Relaxed structures: CaRhPtGa2

Films of CaRhPtGa2 with (100) faces were cut to different thicknesses. Each has the bulk's composition, and bare surfaces. Indices refer to the conventional cell of the ordered crystal (P4/nmm). The in-plane lattice was held at the bulk's, and all atoms relaxed.

CaRhPtGa2 (P4/nmm), relaxed in PBEsol (GPAW):
{"group": "P4/nmm", "origin": 2, "cell": {"a": 4.258, "c": 10.112}, "sites": [["Ca", "2c", 0.25, 0.25, 0.7638], ["Ga", "2b", 0.25, 0.75, 0.5], ["Ga", "2c", 0.25, 0.25, 0.1205], ["Pt", "2c", 0.25, 0.25, 0.3664], ["Rh", "2a", 0.25, 0.75, 0]]}

The (100) surface of CaRhPtGa2 (P4/nmm), 4.2 Å film, relaxed in r2SCAN (VASP):
10
Lattice="4.2803 0 0 0 10.0778 0 0 0 15.123" pbc="T T F"
Ga 0 1.181 6.333
Ga 2.14 4.84 6.493
Rh 2.14 0.052 6.635
Pt 0 3.631 6.727
Ca 0 7.858 6.662
Pt 2.14 6.446 8.396
Ca 2.14 2.22 8.461
Rh 0 10.025 8.488
Ga 0 5.238 8.63
Ga 2.14 8.896 8.79

The (100) surface of CaRhPtGa2 (P4/nmm), 4.2 Å film, relaxed in PBEsol (GPAW):
10
Lattice="4.2577 0 0 0 10.1107 0 0 0 15.123" pbc="T T F"
Ga 0 1.141 6.226
Ca 0 8.039 6.45
Ga 2.129 4.589 6.639
Rh 2.129 0.029 6.668
Pt 0 3.434 7.109
Pt 2.129 6.677 8.014
Ga 0 5.521 8.484
Rh 0 10.082 8.455
Ca 2.129 2.072 8.673
Ga 2.129 8.97 8.897

The (100) surface of CaRhPtGa2 (P4/nmm), 6.4 Å film, relaxed in r2SCAN (VASP):
15
Lattice="4.2803 0 0 0 10.0778 0 0 0 17.246" pbc="T T F"
Ga 0 1.198 6.364
Pt 0 3.669 6.52
Ga 2.14 4.921 6.494
Rh 2.14 0.13 6.644
Ca 0 7.783 6.673
Rh 0 0.036 8.623
Ca 2.14 2.366 8.623
Ga 0 4.958 8.623
Pt 2.14 6.349 8.623
Ga 2.14 8.85 8.623
Rh 2.14 0.13 10.602
Ca 0 7.783 10.573
Pt 0 3.669 10.726
Ga 2.14 4.921 10.752
Ga 0 1.198 10.882

The (100) surface of CaRhPtGa2 (P4/nmm), 6.4 Å film, relaxed in PBEsol (GPAW):
15
Lattice="4.2577 0 0 0 10.1107 0 0 0 17.246" pbc="T T F"
Ga 0 1.203 6.361
Pt 0 3.671 6.526
Ga 2.129 4.935 6.5
Rh 2.129 0.126 6.662
Ca 0 7.831 6.692
Rh 0 0.035 8.623
Ca 2.129 2.371 8.623
Ga 0 4.978 8.623
Pt 2.129 6.371 8.623
Ga 2.129 8.862 8.623
Rh 2.129 0.126 10.584
Ca 0 7.831 10.554
Pt 0 3.671 10.72
Ga 2.129 4.935 10.746
Ga 0 1.203 10.885

The (100) surface of CaRhPtGa2 (P4/nmm), 8.5 Å film, relaxed in r2SCAN (VASP):
20
Lattice="4.2803 0 0 0 10.0778 0 0 0 19.369" pbc="T T F"
Ga 0 1.142 6.36
Ga 2.14 4.838 6.423
Rh 2.14 0.05 6.628
Pt 0 3.598 6.584
Ca 0 7.737 6.649
Pt 2.14 6.332 8.497
Ca 2.14 2.348 8.598
Rh 0 10.069 8.614
Ga 0 4.968 8.663
Ga 2.14 8.833 8.656
Ga 0 1.245 10.713
Ga 2.14 5.11 10.706
Rh 2.14 0.008 10.755
Ca 0 7.73 10.771
Pt 0 3.746 10.872
Ca 2.14 2.341 12.72
Rh 0 10.028 12.741
Pt 2.14 6.48 12.785
Ga 0 5.24 12.946
Ga 2.14 8.936 13.009

The (100) surface of CaRhPtGa2 (P4/nmm), 8.5 Å film, relaxed in PBEsol (GPAW):
20
Lattice="4.2577 0 0 0 10.1107 0 0 0 19.369" pbc="T T F"
Ga 0 1.117 6.349
Ga 2.129 4.831 6.428
Pt 0 3.574 6.59
Rh 2.129 0.008 6.655
Ca 0 7.771 6.678
Pt 2.129 6.342 8.485
Ca 2.129 2.336 8.578
Rh 0 10.089 8.613
Ga 0 4.963 8.66
Ga 2.129 8.835 8.692
Ga 0 1.275 10.677
Ga 2.129 5.148 10.709
Rh 2.129 0.022 10.756
Ca 0 7.775 10.791
Pt 0 3.768 10.884
Ca 2.129 2.34 12.691
Rh 0 10.103 12.714
Pt 2.129 6.536 12.779
Ga 0 5.28 12.941
Ga 2.129 8.994 13.02
